Relaxed structures: Hf3Ti2S4Se6

One point defect at a time was put into a sheet of Hf3Ti2S4Se6: S vacancy (site 2 of 4); Ti vacancy (next to 4 S and 2 Se); Hf-on-Ti antisite (next to 4 S and 2 Se). The perfect cell has 30 atoms. Its lattice was held, and the atoms relaxed.

A sheet of Hf3Ti2S4Se6, relaxed in r2SCAN:
30
Lattice="1.823 15.759 0 -7.292 0 0 0 0 16.2539" pbc="T T F"
Se -3.646 4.217 6.55
Se 0 4.217 6.55
Se -5.47 0.918 6.553
Se -1.824 0.918 6.553
Se -5.469 7.464 6.644
Se -1.823 7.464 6.644
Se -3.647 10.492 6.63
Se -0.001 10.492 6.63
S -5.469 13.688 6.745
S -1.823 13.688 6.745
Hf -5.469 3.054 8.12
Hf -1.823 3.054 8.12
Ti -5.465 15.692 8.119
Ti -1.819 15.692 8.119
Hf -3.647 6.333 8.197
Hf -0.001 6.333 8.197
Ti -5.467 9.532 8.188
Ti -1.821 9.532 8.188
Hf -3.646 12.65 8.183
Hf 0 12.65 8.183
S -3.646 1.968 9.482
S 0 1.968 9.482
S -3.646 14.797 9.496
S 0 14.797 9.496
S -5.469 11.554 9.567
S -1.823 11.554 9.567
Se -3.647 8.526 9.699
Se -0.001 8.526 9.699
Se -5.469 5.188 9.757
Se -1.823 5.188 9.757

A sheet of Hf3Ti2S4Se6, relaxed in PBEsol:
30
Lattice="1.7879 15.4843 0 -7.1515 0 0 0 0 16.2539" pbc="T T F"
Se -5.365 0.9 6.532
Se -1.789 0.9 6.532
Se -3.576 4.15 6.522
Se 0 4.15 6.522
Se -5.364 7.345 6.617
Se -1.788 7.345 6.617
Se -3.576 10.303 6.616
Se 0 10.303 6.616
S -5.364 13.447 6.725
S -1.788 13.447 6.725
Hf -5.364 2.996 8.117
Hf -1.788 2.996 8.117
Ti -5.361 15.418 8.122
Ti -1.786 15.418 8.122
Hf -3.576 6.227 8.19
Hf -0.001 6.227 8.19
Ti -5.363 9.37 8.2
Ti -1.787 9.37 8.2
Hf -3.576 12.43 8.186
Hf 0 12.43 8.186
S -3.576 1.934 9.502
S 0 1.934 9.502
S -3.576 14.546 9.511
S 0 14.546 9.511
S -5.364 11.345 9.592
S -1.788 11.345 9.592
Se -3.576 8.371 9.722
Se 0 8.371 9.722
Se -5.364 5.094 9.773
Se -1.788 5.094 9.773

A neutral S vacancy (site 2 of 4) in a sheet of Hf3Ti2S4Se6, 30-atom cell, relaxed in r2SCAN:
29
Lattice="1.823 15.759 0 -7.292 0 0 0 0 16.2539" pbc="T T F"
Se -3.643 4.212 6.399
Se 0 4.22 6.43
Se -5.467 7.508 6.523
Se -1.823 7.509 6.501
Se -5.517 0.845 6.58
Se -1.769 0.843 6.581
Se -3.67 10.629 6.682
Se 0.022 10.625 6.676
S -1.826 13.565 6.942
Hf -5.424 3.118 7.999
Hf -1.864 3.131 8
Hf 0.012 6.342 8.065
Hf -3.655 6.384 8.079
Ti -1.817 9.392 8.136
Ti -5.478 9.508 8.142
Ti -1.818 15.678 8.162
Ti 0 0.269 8.282
Hf -3.493 12.469 8.493
Hf -0.16 12.472 8.49
S -3.645 2.019 9.425
S 0.119 14.749 9.445
S -3.762 14.751 9.445
S 0.002 2.156 9.519
Se -5.468 5.213 9.646
Se -1.824 5.207 9.636
Se -3.647 8.467 9.666
Se -0.007 8.467 9.658
S -5.472 11.53 9.658
S -1.825 11.419 9.872

A neutral S vacancy (site 2 of 4) in a sheet of Hf3Ti2S4Se6, 30-atom cell, relaxed in PBEsol:
29
Lattice="1.7879 15.4843 0 -7.1515 0 0 0 0 16.2539" pbc="T T F"
Se -3.573 4.139 6.376
Se -0.001 4.153 6.407
Se -5.361 7.385 6.494
Se -1.789 7.391 6.472
Se -5.412 0.827 6.575
Se -1.738 0.824 6.576
Se -3.599 10.431 6.654
Se 0.02 10.428 6.65
S -1.79 13.34 6.921
Hf -5.321 3.07 8.007
Hf -1.825 3.088 8.01
Hf 0.012 6.229 8.06
Hf -3.587 6.267 8.068
Ti -1.778 9.221 8.129
Ti -5.371 9.334 8.147
Ti -1.778 15.418 8.183
Ti -0.002 0.265 8.29
Hf -3.437 12.246 8.47
Hf -0.144 12.255 8.468
S -3.576 1.988 9.456
S 0.003 2.126 9.545
S -3.686 14.501 9.466
S 0.108 14.503 9.477
Se -5.365 5.13 9.673
Se -1.788 5.12 9.664
Se -3.573 8.317 9.681
Se -0.01 8.322 9.676
S -5.367 11.305 9.681
S -1.788 11.193 9.854

A neutral Ti vacancy (next to 4 S and 2 Se) in a sheet of Hf3Ti2S4Se6, 30-atom cell, relaxed in r2SCAN (doubtful: the cell, or its vacuum, may be too small for this result):
29
Lattice="1.823 15.759 0 -7.292 0 0 0 0 16.2539" pbc="T T F"
Se -4.828 1.022 6.313
Se -2.458 1.018 6.313
Se 0.003 4.274 6.443
Se -3.644 4.359 6.462
Se -5.459 7.538 6.642
Se -1.834 7.531 6.632
Se -3.658 10.438 6.731
Se 0.011 10.434 6.728
S -5.471 13.476 6.77
S -1.826 13.616 6.835
Hf -5.476 3.056 8.032
Hf -1.814 3.051 8.03
Hf -0.003 6.346 8.116
Hf -3.642 6.334 8.177
Ti -1.825 9.628 8.329
Hf -3.686 12.725 8.267
Hf 0.034 12.72 8.264
Ti -5.467 9.562 8.361
Ti -1.823 15.579 8.389
S 0.002 1.811 9.007
S -3.644 2.069 9.461
S -3.58 14.77 9.578
S -0.069 14.764 9.578
Se -5.48 5.182 9.692
Se -1.811 5.18 9.692
S -5.472 11.521 9.688
S -1.823 11.521 9.669
Se -0.006 8.449 9.758
Se -3.641 8.482 9.775

A neutral Ti vacancy (next to 4 S and 2 Se) in a sheet of Hf3Ti2S4Se6, 30-atom cell, relaxed in PBEsol (doubtful: the cell, or its vacuum, may be too small for this result):
29
Lattice="1.7879 15.4843 0 -7.1515 0 0 0 0 16.2539" pbc="T T F"
Se -4.757 0.993 6.32
Se -2.387 0.988 6.32
Se 0.003 4.216 6.42
Se -3.572 4.289 6.434
Se -5.352 7.426 6.621
Se -1.802 7.424 6.608
Se -3.595 10.246 6.722
Se 0.018 10.241 6.718
S -5.366 13.152 6.716
S -1.791 13.383 6.826
Hf -5.372 3.008 8.024
Hf -1.776 3.002 8.022
Hf -0.004 6.242 8.114
Hf -3.573 6.226 8.175
Ti -1.791 9.463 8.332
Hf -3.613 12.505 8.284
Hf 0.031 12.499 8.281
Ti -5.36 9.388 8.376
Ti -1.787 15.323 8.392
S 0.004 1.74 9.011
S -3.573 2.046 9.474
S -3.554 14.544 9.567
S -0.025 14.536 9.57
Se -5.376 5.095 9.709
Se -1.775 5.093 9.709
S -5.367 11.314 9.718
S -1.789 11.325 9.696
Se -3.564 8.33 9.794
Se -0.013 8.297 9.779

A neutral Hf-on-Ti antisite (next to 4 S and 2 Se) in a sheet of Hf3Ti2S4Se6, 30-atom cell, relaxed in r2SCAN:
30
Lattice="1.823 15.759 0 -7.292 0 0 0 0 16.2539" pbc="T T F"
Se -5.413 0.971 6.528
Se -1.866 0.972 6.526
Se -3.64 4.244 6.562
Se 0.008 4.227 6.561
Se -5.473 7.463 6.647
Se -1.825 7.452 6.643
Se -3.624 10.467 6.609
Se 0.017 10.466 6.614
S -5.467 13.616 6.7
S -1.821 13.682 6.726
Hf -5.456 3.089 8.139
Hf -1.83 3.087 8.137
Hf -5.469 15.695 8.133
Ti -1.825 15.696 8.094
Hf -3.639 6.346 8.21
Hf 0.006 6.341 8.204
Ti -5.54 9.514 8.195
Ti -1.893 9.523 8.17
Hf -3.636 12.616 8.158
Hf -0.007 12.615 8.159
S -3.64 1.971 9.486
S 0.005 2.048 9.535
S -3.582 14.744 9.524
S -0.054 14.743 9.524
S -5.472 11.546 9.553
S -1.827 11.532 9.552
Se -3.627 8.533 9.709
Se 0.018 8.525 9.71
Se -5.464 5.209 9.775
Se -1.823 5.211 9.775

A neutral Hf-on-Ti antisite (next to 4 S and 2 Se) in a sheet of Hf3Ti2S4Se6, 30-atom cell, relaxed in PBEsol:
30
Lattice="1.7879 15.4843 0 -7.1515 0 0 0 0 16.2539" pbc="T T F"
Se -5.308 0.954 6.508
Se -1.837 0.96 6.504
Se -3.58 4.176 6.534
Se 0.004 4.167 6.534
Se -5.362 7.346 6.62
Se -1.788 7.325 6.616
Se -3.568 10.275 6.599
Se -0.001 10.273 6.602
S -5.367 13.369 6.678
S -1.786 13.445 6.711
Hf -5.351 3.04 8.138
Hf -1.8 3.029 8.132
Hf -5.367 15.43 8.122
Ti -1.801 15.408 8.115
Hf -3.571 6.246 8.208
Hf -0.002 6.234 8.2
Ti -5.371 9.343 8.205
Ti -1.788 9.365 8.18
Hf -3.57 12.385 8.156
Hf -0.006 12.393 8.162
S -3.574 1.94 9.504
S -3.514 14.49 9.539
S -0.06 14.488 9.54
S -0.003 2.012 9.553
S -5.362 11.341 9.577
S -1.79 11.321 9.579
Se -3.574 8.381 9.73
Se 0.004 8.377 9.727
Se -5.363 5.114 9.793
Se -1.787 5.121 9.792
